Crystal record: Cu4Co3Ni (P4/mmm)

This crystal was modelled from Fe4Co3Ni (P4/mmm; itself made from CoFe by substitution) by replacing Fe by Cu.

Structure relaxed by PBE in the program Quantum ESPRESSO. Relaxed separately: the machine-learned potential MACE-MPA-0.

Computing times, on virtual CPUs of a shared server
Method | k-points | One run
PBE (Quantum ESPRESSO) | 12×12×3 | 10 min on 8 CPUs
MACE-MPA-0 | n/a | under 1 s on 1 CPU
One run is the wall time to compute the 8-atom cell from scratch, at fixed geometry with those k-points, plus any analysis of its bands, orbitals and charges, which differs between methods.

The cell's proportions changed by 53% as it relaxed. The density of states is a broadened average over interpolated bands, and can be 20% or more from the value at the Fermi level itself. The spins were started parallel, and another order may lie lower.

data_Cu4Co3Ni
_symmetry_space_group_name_H-M 'P4/mmm'
_symmetry_Int_Tables_number 123
_cell_length_a 2.476
_cell_length_b 2.476
_cell_length_c 14.893
_cell_angle_alpha 90
_cell_angle_beta 90
_cell_angle_gamma 90
loop_
_atom_site_label
_atom_site_fract_x
_atom_site_fract_y
_atom_site_fract_z
Cu1 0 0 0.1261
Cu2 0 0 0.3774
Co1 0.5 0.5 0
Co2 0.5 0.5 0.252
Ni1 0.5 0.5 0.5

At 0 K, MACE-MPA-0 finds no imaginary vibration at the zone centre. In PBE it is unstable against its elements.

Property | PBE | MACE-MPA-0
Formation energy (eV/atom) | 0.151 | 0.151
Spin moment per atom (μB) | 0.69 | n/a
Volume per atom (Å³) | 11.41 | 11.45
Bulk modulus (GPa) | n/a | 159
Density of states at E_F (states/eV per atom) | 1.10 | n/a

It has no band gap in PBE. Local-orbital PBE in the program CP2K has no result, as it didn't converge within the allowed steps.